Tetragonal Mo5B2As from first principles

Mo5B2As was derived from Mo5B2P (I4/mcm) by replacing P by As.

Method
Structure relaxed by r2SCAN in a DFT program. Relaxed separately: the hybrid HSE06 and the machine-learned potential PET-OMat-S.

Computing times, on virtual CPUs of a shared AMD EPYC server
Method | k-points | One run
r2SCAN | 7×7×7 | 88 s on 1 CPU
r2SCAN+SOC | 7×7×7 | 3.7 min on 2 CPUs
HSE06 | 7×7×7 | 3.1 min on 16 CPUs
PET-OMat-S | n/a | under 1 s on 1 CPU
PBEsol+DMFT (w2dynamics) | 6×6×6 | not given
One run is the wall time to compute the 16-atom cell from scratch, at fixed geometry with those k-points, plus any analysis of its bands, orbitals and charges, which differs between methods. DMFT's k-points and times are for primitive cells, which can have fewer atoms, and one run covers its bands and all the iterations of its loop.

HSE06 tends to make a metal's bands too wide and its moments too large, so a GGA is often nearer to measurement. The density of states is a broadened average over interpolated bands, and can be 20% or more from the value at the Fermi level itself.

Structure
The crystal is tetragonal (I4/mcm). Its primitive cell in fractional coordinates:
a, b, c = 7.05, 7.05, 7.05 Å; α, β, γ = 129.16°, 129.16°, 74.75°
B 0.878 0.378 0.256
B 0.122 0.622 0.744
B 0.378 0.122 0.5
B 0.622 0.878 0.5
As 0.25 0.25 0
As 0.75 0.75 0
Mo 0 0 0
Mo 0.5 0.5 0
Mo 0.7985 0.2985 0.8239
Mo 0.2015 0.7015 0.1761
Mo 0.2985 0.4747 0.5
Mo 0.7015 0.5253 0.5
Mo 0.4747 0.9747 0.1761
Mo 0.5253 0.0253 0.8239
Mo 0.9747 0.7985 0.5
Mo 0.0253 0.2015 0.5

Stability
At 0 K, PBEsol in a DFT program finds no imaginary vibration at the zone centre.

Properties
Formation energy (eV/atom): r2SCAN gives −0.301, HSE06 gives −0.316, PET-OMat-S gives −0.277
Volume per atom (Å³): r2SCAN gives 12.83, HSE06 gives 12.62, PET-OMat-S gives 12.94
Bulk modulus (GPa): r2SCAN gives 270, PET-OMat-S gives 245
Density of states within 0.4 eV of E_F (states/eV per atom): r2SCAN gives 0.66, HSE06 gives 0.54
Shear modulus (GPa): r2SCAN gives 115, PET-OMat-S gives 100
Debye temperature from elasticity (K): r2SCAN gives 500, PET-OMat-S gives 468

It has no band gap in r2SCAN, and the states at the Fermi level are mainly Mo d. It has none in HSE06 either. Dynamical mean-field theory (PBEsol+DMFT in w2dynamics; U = 3.2 eV and J = 0.53 eV on Mo d; a static U of 2 eV on As p) describes the paramagnet at 600 K. Such results depend on U and J, and some true Mott insulators stay metals. The paramagnet is a Fermi liquid. It has a mass enhancement of 1.1 and no large unscreened d moment.